Crystal record: RbTlO (R3m)

This crystal was modelled from RbTlS (R3m) by replacing S by O.

Method
r2SCAN: meta-GGA DFT (our DFT code), gave the structure
HSE06: hybrid DFT (our DFT code), relaxed for itself
PBEsol: plane-wave DFT (our DFT code), relaxed for itself
HSE12s+SOC: hybrid DFT (our DFT code), relaxed for itself

Computing times, on virtual CPUs of a shared AMD EPYC server
Method | k-points | One run
r2SCAN (our DFT code) | 10×10×10 | 43 s on 1 CPU
PBEsol (our DFT code) | 10×10×10 | 27 s on 1 CPU
r2SCAN+D3(BJ)-ATM (our DFT code) | 10×10×10 | 28 s on 1 CPU
MS0 (VASP) | 10×10×10 | not given
HSE06 (our DFT code) | 4×4×4 | 24 s on 1 CPU
HSE12s+SOC (our DFT code) | 4×4×4 | 2.4 min on 1 CPU
RPA@r2SCAN (VASP) | n/a | not given
One run is the wall time to compute the 3-atom cell from scratch, at fixed geometry with those k-points, plus any analysis of its bands, orbitals and charges, which differs between methods. Semilocal runs correct the energies, forces and stresses of HSE06 (our DFT code) and HSE12s+SOC (our DFT code) for a coarse k-mesh, and a single run's time leaves them out. The RPA's time for a cell covers about twenty starts of its program, on the primitive cell and several k-meshes, which count as one run.

HSE12s is a refit of the screened hybrid HSE06, with more exact exchange of half the range. The HSE06 k-mesh is coarse, which can put its gap about 0.05 eV off.

Structure
The crystal is trigonal (R3m). Its primitive cell in extended XYZ format, in Å:
3
Lattice="1.8392 3.1857 0 -1.8392 3.1857 0 0 -2.1238 6.2096" pbc="T T T"
O 0 4.248 1.896
Rb 0 0 0.2
Tl 0 2.124 3.187

Rb has 3 O at 2.72 Å; Tl has 3 O at 2.48 Å.

Properties
Property | Method and value
Band gap (eV) | r2SCAN gives 1.62, HSE06 gives 1.91, PBEsol gives 1.20, HSE12s+SOC gives 1.87
Formation energy (eV/atom) | r2SCAN gives −1.009, HSE06 gives −0.809, PBEsol gives −0.910
Volume per atom (Å³) | r2SCAN gives 24.26, HSE06 gives 24.58, PBEsol gives 23.66, HSE12s+SOC gives 23.95
Mean static permittivity | r2SCAN gives 12.2, PBEsol gives 12.4
Bulk modulus (GPa) | HSE06 gives 25, PBEsol gives 28, HSE12s+SOC gives 29
Harmonic-mean electron mass (m_e) | r2SCAN gives 0.288, HSE06 gives 0.288, PBEsol gives 0.262, HSE12s+SOC gives 0.294
Harmonic-mean hole mass (m_e) | PBEsol gives 1.83
Long-wavelength refractive index | r2SCAN gives 2.25, PBEsol gives 2.39

In r2SCAN the gap is indirect; the valence edge is mainly O p and Tl s; the conduction edge is mainly Tl p and Rb s.

Experiment
A sample of this composition has been made, with a cell that fits C2/m (Sabrowsky, 1978).

Stability
At 0 K, r2SCAN finds no imaginary vibration at the zone centre. The RPA's numerical error is about 5 meV per atom in a crystal with a clear gap and 15 in one without, or at times three times that, so it doesn't resolve smaller differences. In RPA@r2SCAN (VASP), at the r2SCAN geometry, this crystal's formation energy from the elements is −1.023 eV/atom.